Orthorhombic HoCo2Ga2 from first principles

The starting structure is that of SrRh2Ga2 (Fddd), with Sr replaced by Ho, and Rh replaced by Co.

Method
VASP relaxed the atoms and the lattice in PBE, with PBE PAW potentials (Co, Ga_d, Ho_3), a 520 eV cutoff, Gaussian smearing of 0.1 eV and 6×6×6 k-points along the computed cell's own vectors. The spins are collinear and spin–orbit coupling is left out, so no moment has an orbital part. An atom's moment is the part within a sphere round it, so the atoms' moments needn't add up to the cell's.

Computing times, on virtual CPUs of a shared Intel Xeon server
Method | k-points | Work | Runs | Total CPU time
PBE (VASP) | 6×6×6 | 1 cell of 10 atoms, relaxed | 5 | 4.4 h
A total includes any relaxation, mostly from another method's geometry, and further runs for band edges, spin states, other properties or references, whose cells and meshes can differ.

The 4f electrons of Ho are frozen in the core, as in Ho³⁺, so no computed moment includes theirs. By Hund's rules the free ion has 10 μB, from spin and orbit together, and a crystal's field can lower that. The PBE formation energy is against the pure elements, each relaxed by the same method, and has no fitted corrections. In a test on known compounds, such values lay typically 0.05 eV per atom from measured enthalpies, and over 0.18 in one case of ten. It doesn't show whether the crystal is stable against other compounds.

Structure
The crystal is orthorhombic, Fddd (No. 70, origin choice 1), with a = 5.093 Å, b = 10.004 Å, c = 13.055 Å. These and the sites are of the conventional cell, and the computed one has 10 atoms.

Element | Site | Position | Spin moment in PBE, without the 4f electrons of Ho (μB)
Co | 16g | 0, 0, 0.1071 | 0.00
Ga | 16f | 0, 0.1909, 0 | 0.00
Ho | 8b | 0, 0, 1/2 | 0.00

Results
Net spin moment of the 10-atom cell, without the 4f electrons of Ho: PBE gives 0.00 μB
Formation energy: PBE gives −0.373 eV/atom
Volume: PBE gives 16.63 Å³ per atom

In PBE the state given has no atom with a moment of 0.1 μB or more, and no gap or one of under 0.1 eV. Its spins started with sizes of 2.5 μB on Co. The crystal was first relaxed from a start with parallel spins, and two other patterns of signs were then tried at that geometry. Both ended with much the same moments as the first. An order that wasn't tried may lie lower. The relaxation kept the symmetry of the atoms and their starting spins. Any distortions of under 0.02 Å were then averaged out.